Ca4Mn5CuNi2As8 (Fmm2)

Ca4Mn5CuNi2As8 was built from Ca2Cu3NiAs4 (P-4m2) by replacing 83.3% of the Cu by Mn in an ordered pattern.

The geometry is from r2SCAN (VASP, 500 eV cutoff) under symmetry constraints. Values from PBEsol (Quantum ESPRESSO) and the machine-learned potential PET-OMat-S follow a separate relaxation.

Computing times, on virtual CPUs of a shared Intel Xeon server
Method | k-points | One run
r2SCAN (VASP) | 5×5×5 | not given
PBEsol (Quantum ESPRESSO) | 5×5×5 | 17 min on 16 CPUs
PET-OMat-S | n/a | under 1 s on 1 CPU
PBEsol+DMFT (w2dynamics) | 6×6×6 | not given
One run is the wall time to compute the 20-atom cell from scratch, at fixed geometry with those k-points, plus any analysis of its bands, orbitals and charges, which differs between methods. DMFT's k-points and times are for primitive cells, which can have fewer atoms, and one run covers its bands and all the iterations of its loop.

r2SCAN tends to overstate a metal's moments. The formation energy's elemental references include antiferromagnetic fcc Mn. The spins were started parallel, and another order may lie lower.

Formation energy (eV/atom): r2SCAN gives −0.630, PBEsol gives −0.453, PET-OMat-S gives −0.480
Spin moment per atom (μB): r2SCAN gives 1.00, PBEsol gives 0.76
Volume per atom (Å³): r2SCAN gives 18.91, PBEsol gives 17.21, PET-OMat-S gives 17.81
Bulk modulus (GPa): PET-OMat-S gives 69

It has no band gap in r2SCAN, and the states at the Fermi level are mainly Mn d, Ni d and As p. Dynamical mean-field theory (PBEsol+DMFT in w2dynamics; U = 6 eV and J = 0.76 eV on Mn d; U = 8.5 eV and J = 0.93 eV on Ni d; a static U of 2 eV on As p) describes the paramagnet at 600 K. Such results depend on U and J, and some true Mott insulators stay metals. The paramagnet is a bad metal, in which d electrons of Mn scatter too strongly to form quasiparticles, so it has no mass enhancement. It has unscreened d moments of up to 3.6 μB.

At 0 K, PET-OMat-S finds no imaginary vibration in a supercell of 80 atoms. Its r2SCAN energy of mixing from Ca2Cu3NiAs4 and Ca2Mn3NiAs4 in the P-4m2 structure is −8 meV/atom.

data_Ca4Mn5CuNi2As8
_symmetry_space_group_name_H-M 'Fmm2'
_symmetry_Int_Tables_number 42
_cell_length_a 8.618
_cell_length_b 9.076
_cell_length_c 19.341
_cell_angle_alpha 90
_cell_angle_beta 90
_cell_angle_gamma 90
loop_
_atom_site_label
_atom_site_fract_x
_atom_site_fract_y
_atom_site_fract_z
Ca1 0.25 0.25 0.3741
Ca2 0 0 0.6301
Ca3 0 0 0.1205
Ni1 0 0.2219 0.2488
Mn1 0.2399 0 0.2494
Mn2 0.25 0.25 0.0559
Mn3 0 0 0.4524
Cu1 0 0 0.9336
As1 0.2519 0 0.0098
As2 0 0.2603 0.4908
As3 0.25 0.25 0.1865
As4 0 0 0.322
As5 0 0 0.8107